Relaxed structures: YbH2

Films of YbH2 were cut with (001) or (100) faces. Each has the bulk's composition, and bare surfaces. The in-plane lattice was held at the bulk's, and all atoms relaxed.

The (001) surface of YbH2 (Pnma), 9.8 Å film, relaxed in PBEsol (VASP):
18
Lattice="5.625 0 0 0 3.4802 0 0 0 22.0015" pbc="T T F"
H 0.088 2.61 6.707
Yb 1.36 0.87 7.147
H 3.559 0.87 7.095
H 1.99 2.61 8.259
Yb 4.169 2.61 8.389
H 0.119 0.87 9.038
H 2.939 0.87 9.729
Yb 1.346 2.61 10.324
H 4.762 2.61 10.49
H 0.863 0.87 11.511
Yb 4.279 0.87 11.678
H 2.686 2.61 12.272
H 5.506 2.61 12.964
Yb 1.456 0.87 13.612
H 3.635 0.87 13.743
H 2.066 2.61 14.907
Yb 4.265 2.61 14.855
H 5.537 0.87 15.295

The (100) surface of YbH2 (Pnma), 11.3 Å film, relaxed in PBEsol (VASP):
24
Lattice="3.4802 0 0 0 6.5575 0 0 0 23.9576" pbc="T T F"
H 0.87 1.238 6.705
H 0.87 3.874 6.968
Yb 2.61 2.485 7.554
Yb 0.87 5.894 7.877
H 2.61 0.443 8.39
H 2.61 4.472 8.974
H 0.87 2.029 9.272
H 0.87 6.081 10.05
Yb 2.61 0.738 10.546
Yb 0.87 3.98 10.609
H 2.61 2.811 11.159
H 2.61 5.32 11.828
H 0.87 1.237 12.13
H 0.87 3.746 12.798
Yb 2.61 2.577 13.349
Yb 0.87 5.82 13.412
H 2.61 0.477 13.908
H 2.61 4.529 14.686
H 0.87 2.085 14.984
H 0.87 6.114 15.568
Yb 2.61 0.664 16.081
Yb 0.87 4.072 16.403
H 2.61 2.684 16.99
H 2.61 5.32 17.252
